Relaxed structures: SnTiS2Se2

Biaxial strain was applied to SnTiS2Se2 in the (0001) plane. Positive strain is tensile. The atoms and the rest of the lattice relaxed, so that the only stress is the imposed one.

SnTiS2Se2 (P3m1), relaxed in LDA (GPAW):
{"group": "P3m1", "cell": {"a": 3.561, "c": 11.48}, "sites": [["S", "1c", "2/3", "1/3", 0.1355], ["S", "1c", "2/3", "1/3", 0.6174], ["Se", "1b", "1/3", "2/3", 0.3732], ["Se", "1b", "1/3", "2/3", 0.8615], ["Sn", "1a", 0, 0, 0.0049], ["Ti", "1a", 0, 0, 0.5075]]}

SnTiS2Se2 (P3m1), relaxed in r2SCAN+rVV10 (our DFT code):
{"group": "P3m1", "cell": {"a": 3.626, "c": 12.023}, "sites": [["S", "1c", "2/3", "1/3", 0.1275], ["S", "1c", "2/3", "1/3", 0.6129], ["Se", "1b", "1/3", "2/3", 0.38], ["Se", "1b", "1/3", "2/3", 0.8681], ["Sn", "1a", 0, 0, 0.004], ["Ti", "1a", 0, 0, 0.5075]]}

SnTiS2Se2 (P3m1), -1% biaxial strain in the (0001) plane, relaxed in rVV10 (our DFT code):
{"group": "P3m1", "cell": {"a": 3.65, "c": 11.997}, "sites": [["S", "1c", "2/3", "1/3", 0.1323], ["S", "1c", "2/3", "1/3", 0.6143], ["Se", "1b", "1/3", "2/3", 0.3766], ["Se", "1b", "1/3", "2/3", 0.864], ["Sn", "1a", 0, 0, 0.0047], ["Ti", "1a", 0, 0, 0.5081]]}

SnTiS2Se2 (P3m1), -1% biaxial strain in the (0001) plane, relaxed in LDA (GPAW):
{"group": "P3m1", "cell": {"a": 3.526, "c": 11.565}, "sites": [["S", "1c", "2/3", "1/3", 0.135], ["S", "1c", "2/3", "1/3", 0.6187], ["Se", "1b", "1/3", "2/3", 0.3733], ["Se", "1b", "1/3", "2/3", 0.8609], ["Sn", "1a", 0, 0, 0.0044], ["Ti", "1a", 0, 0, 0.5078]]}

SnTiS2Se2 (P3m1), -0.5% biaxial strain in the (0001) plane, relaxed in rVV10 (our DFT code):
{"group": "P3m1", "cell": {"a": 3.669, "c": 11.949}, "sites": [["S", "1c", "2/3", "1/3", 0.1325], ["S", "1c", "2/3", "1/3", 0.6138], ["Se", "1b", "1/3", "2/3", 0.3766], ["Se", "1b", "1/3", "2/3", 0.8642], ["Sn", "1a", 0, 0, 0.005], ["Ti", "1a", 0, 0, 0.5079]]}

SnTiS2Se2 (P3m1), -0.5% biaxial strain in the (0001) plane, relaxed in LDA (GPAW):
{"group": "P3m1", "cell": {"a": 3.543, "c": 11.525}, "sites": [["S", "1c", "2/3", "1/3", 0.1351], ["S", "1c", "2/3", "1/3", 0.6181], ["Se", "1b", "1/3", "2/3", 0.3733], ["Se", "1b", "1/3", "2/3", 0.8612], ["Sn", "1a", 0, 0, 0.0046], ["Ti", "1a", 0, 0, 0.5077]]}

SnTiS2Se2 (P3m1), +0.5% biaxial strain in the (0001) plane, relaxed in rVV10 (our DFT code):
{"group": "P3m1", "cell": {"a": 3.705, "c": 11.855}, "sites": [["S", "1c", "2/3", "1/3", 0.1329], ["S", "1c", "2/3", "1/3", 0.6129], ["Se", "1b", "1/3", "2/3", 0.3765], ["Se", "1b", "1/3", "2/3", 0.8644], ["Sn", "1a", 0, 0, 0.0053], ["Ti", "1a", 0, 0, 0.5078]]}

SnTiS2Se2 (P3m1), +0.5% biaxial strain in the (0001) plane, relaxed in LDA (GPAW):
{"group": "P3m1", "cell": {"a": 3.579, "c": 11.431}, "sites": [["S", "1c", "2/3", "1/3", 0.1359], ["S", "1c", "2/3", "1/3", 0.6168], ["Se", "1b", "1/3", "2/3", 0.3729], ["Se", "1b", "1/3", "2/3", 0.8618], ["Sn", "1a", 0, 0, 0.0053], ["Ti", "1a", 0, 0, 0.5072]]}

SnTiS2Se2 (P3m1), +1% biaxial strain in the (0001) plane, relaxed in rVV10 (our DFT code):
{"group": "P3m1", "cell": {"a": 3.724, "c": 11.807}, "sites": [["S", "1c", "2/3", "1/3", 0.1331], ["S", "1c", "2/3", "1/3", 0.6125], ["Se", "1b", "1/3", "2/3", 0.3765], ["Se", "1b", "1/3", "2/3", 0.8645], ["Sn", "1a", 0, 0, 0.0055], ["Ti", "1a", 0, 0, 0.5078]]}

SnTiS2Se2 (P3m1), +1% biaxial strain in the (0001) plane, relaxed in LDA (GPAW):
{"group": "P3m1", "cell": {"a": 3.597, "c": 11.32}, "sites": [["S", "1c", "2/3", "1/3", 0.1374], ["S", "1c", "2/3", "1/3", 0.6164], ["Se", "1b", "1/3", "2/3", 0.3721], ["Se", "1b", "1/3", "2/3", 0.8617], ["Sn", "1a", 0, 0, 0.006], ["Ti", "1a", 0, 0, 0.5064]]}

SnTiS2Se2 (P3m1), +1% biaxial strain in the (0001) plane, relaxed in r2SCAN+rVV10 (our DFT code):
{"group": "P3m1", "cell": {"a": 3.662, "c": 11.941}, "sites": [["S", "1c", "2/3", "1/3", 0.1277], ["S", "1c", "2/3", "1/3", 0.612], ["Se", "1b", "1/3", "2/3", 0.3802], ["Se", "1b", "1/3", "2/3", 0.8684], ["Sn", "1a", 0, 0, 0.0043], ["Ti", "1a", 0, 0, 0.5074]]}

SnTiS2Se2 (P3m1), +1% biaxial strain in the (0001) plane, other dimensions held, relaxed in rVV10 (our DFT code):
{"group": "P3m1", "cell": {"a": 3.724, "c": 11.904}, "sites": [["S", "1c", "2/3", "1/3", 0.1323], ["S", "1c", "2/3", "1/3", 0.6116], ["Se", "1b", "1/3", "2/3", 0.3772], ["Se", "1b", "1/3", "2/3", 0.8656], ["Sn", "1a", 0, 0, 0.0056], ["Ti", "1a", 0, 0, 0.5077]]}

SnTiS2Se2 (P3m1), +1% biaxial strain in the (0001) plane, other dimensions held, relaxed in LDA (GPAW):
{"group": "P3m1", "cell": {"a": 3.597, "c": 11.475}, "sites": [["S", "1c", "2/3", "1/3", 0.1352], ["S", "1c", "2/3", "1/3", 0.6154], ["Se", "1b", "1/3", "2/3", 0.3737], ["Se", "1b", "1/3", "2/3", 0.8631], ["Sn", "1a", 0, 0, 0.0056], ["Ti", "1a", 0, 0, 0.5071]]}
